Monoclinic Ag5NiSn2 from first principles

This crystal was derived from Ag5CuSn2 (Pm; itself made from Ag3Sn by substitution) by replacing Cu by Ni.

How was it computed?
The geometry is from PBEsol (420 eV cutoff) under symmetry constraints. Values from the machine-learned potential PET-OMat-S and r2SCAN follow a separate relaxation.

Computing times, on virtual CPUs of a shared Intel Xeon (Granite Rapids) server
Method | k-points | One run
PBEsol | 7×8×6 | 2.7 min on 2 CPUs
r2SCAN | 7×8×6 | 3.2 min on 2 CPUs
PET-OMat-S | n/a | under 1 s on 1 CPU
One run is the wall time to compute the 8-atom cell from scratch, at fixed geometry with those k-points, plus any analysis of its bands, orbitals and charges, which differs between methods.

The density of states is a broadened average over interpolated bands, and can be 20% or more from the value at the Fermi level itself. The properties listed below are for a state with no moment on Ni.

Where are the atoms?
The crystal is monoclinic (Pm). Its primitive cell in POSCAR format:
Ag5NiSn2
1.0
5.0089 0 0.0346
0 -4.6263 0
-0.0405 0 -5.925
Ni Ag Sn
1 5 2
Direct
0.1804 0 0.7453
0.3218 0.5 0.0036
0.6776 0 0.5003
0.1645 0 0.2504
0.8264 0.5 0.2492
0.8443 0.5 0.7528
0.6667 0 0.9795
0.3182 0.5 0.519

What does the calculation predict?
Property | Method and value
Formation energy (eV/atom) | PBEsol gives −0.009, PET-OMat-S gives 0.017, r2SCAN gives 0.073
Volume per atom (Å³) | PBEsol gives 17.16, PET-OMat-S gives 18.29, r2SCAN gives 17.71
Density of states at E_F (states/eV per atom) | PBEsol gives 0.37, r2SCAN gives 0.36

It has no band gap in PBEsol.

What is known of its stability?
At 0 K, PET-OMat-S finds almost no stiffness against one strain.